Relaxed structures: Li3P

In Li3P, every P atom was replaced by As or Sb. Each began in the structure of Li3P, and the atoms and the lattice relaxed within its symmetry.

Li3P (Pm-3n), relaxed in r2SCAN (VASP):
{"group": "Pm-3n", "cell": {"a": 4.74}, "sites": [["Li", "6c", 0, 0.5, 0.25], ["P", "2a", 0, 0, 0]]}

Li3P (Pm-3n), relaxed in PBEsol (Quantum ESPRESSO):
{"group": "Pm-3n", "cell": {"a": 4.719}, "sites": [["Li", "6c", 0, 0.5, 0.25], ["P", "2a", 0, 0, 0]]}

Li3P (Pm-3n), relaxed in vdW-DF3-opt1 (Quantum ESPRESSO):
{"group": "Pm-3n", "cell": {"a": 4.729}, "sites": [["Li", "6c", 0, 0.5, 0.25], ["P", "2a", 0, 0, 0]]}

Li3P (Pm-3n), relaxed in revTPSS (VASP):
{"group": "Pm-3n", "cell": {"a": 4.762}, "sites": [["Li", "6c", 0, 0.5, 0.25], ["P", "2a", 0, 0, 0]]}

Li3P (Pm-3n), relaxed in LDA (SIESTA):
{"group": "Pm-3n", "cell": {"a": 4.679}, "sites": [["Li", "6c", 0, 0.5, 0.25], ["P", "2a", 0, 0, 0]]}

Li3As (Pm-3n), relaxed in r2SCAN (VASP):
{"group": "Pm-3n", "cell": {"a": 4.885}, "sites": [["As", "2a", 0, 0, 0], ["Li", "6c", 0, 0.5, 0.25]]}

Li3As (Pm-3n), relaxed in vdW-DF3-opt1 (Quantum ESPRESSO):
{"group": "Pm-3n", "cell": {"a": 4.857}, "sites": [["As", "2a", 0, 0, 0], ["Li", "6c", 0, 0.5, 0.25]]}

Li3As (Pm-3n), relaxed in revTPSS (VASP):
{"group": "Pm-3n", "cell": {"a": 4.902}, "sites": [["As", "2a", 0, 0, 0], ["Li", "6c", 0, 0.5, 0.25]]}

Li3As (Pm-3n), relaxed in LDA (SIESTA):
{"group": "Pm-3n", "cell": {"a": 4.806}, "sites": [["As", "2a", 0, 0, 0], ["Li", "6c", 0, 0.5, 0.25]]}

Li3Sb (Pm-3n), relaxed in r2SCAN (VASP):
{"group": "Pm-3n", "cell": {"a": 5.236}, "sites": [["Li", "6c", 0, 0.5, 0.25], ["Sb", "2a", 0, 0, 0]]}

Li3Sb (Pm-3n), relaxed in vdW-DF3-opt1 (Quantum ESPRESSO):
{"group": "Pm-3n", "cell": {"a": 5.195}, "sites": [["Li", "6c", 0, 0.5, 0.25], ["Sb", "2a", 0, 0, 0]]}

Li3Sb (Pm-3n), relaxed in revTPSS (VASP):
{"group": "Pm-3n", "cell": {"a": 5.238}, "sites": [["Li", "6c", 0, 0.5, 0.25], ["Sb", "2a", 0, 0, 0]]}

Li3Sb (Pm-3n), relaxed in LDA (SIESTA):
{"group": "Pm-3n", "cell": {"a": 5.121}, "sites": [["Li", "6c", 0, 0.5, 0.25], ["Sb", "2a", 0, 0, 0]]}

Li3As (Pm-3n), held on the lattice of Li3P, relaxed in r2SCAN (VASP):
{"group": "Pm-3n", "cell": {"a": 4.74}, "sites": [["As", "2a", 0, 0, 0], ["Li", "6c", 0, 0.5, 0.25]]}

Li3As (Pm-3n), held on the lattice of Li3P, relaxed in PBEsol (Quantum ESPRESSO):
{"group": "Pm-3n", "cell": {"a": 4.719}, "sites": [["As", "2a", 0, 0, 0], ["Li", "6c", 0, 0.5, 0.25]]}

Li3As (Pm-3n), held on the lattice of Li3P, relaxed in vdW-DF3-opt1 (Quantum ESPRESSO):
{"group": "Pm-3n", "cell": {"a": 4.729}, "sites": [["As", "2a", 0, 0, 0], ["Li", "6c", 0, 0.5, 0.25]]}

Li3As (Pm-3n), held on the lattice of Li3P, relaxed in revTPSS (VASP):
{"group": "Pm-3n", "cell": {"a": 4.762}, "sites": [["As", "2a", 0, 0, 0], ["Li", "6c", 0, 0.5, 0.25]]}

Li3As (Pm-3n), held on the lattice of Li3P, relaxed in LDA (SIESTA):
{"group": "Pm-3n", "cell": {"a": 4.679}, "sites": [["As", "2a", 0, 0, 0], ["Li", "6c", 0, 0.5, 0.25]]}
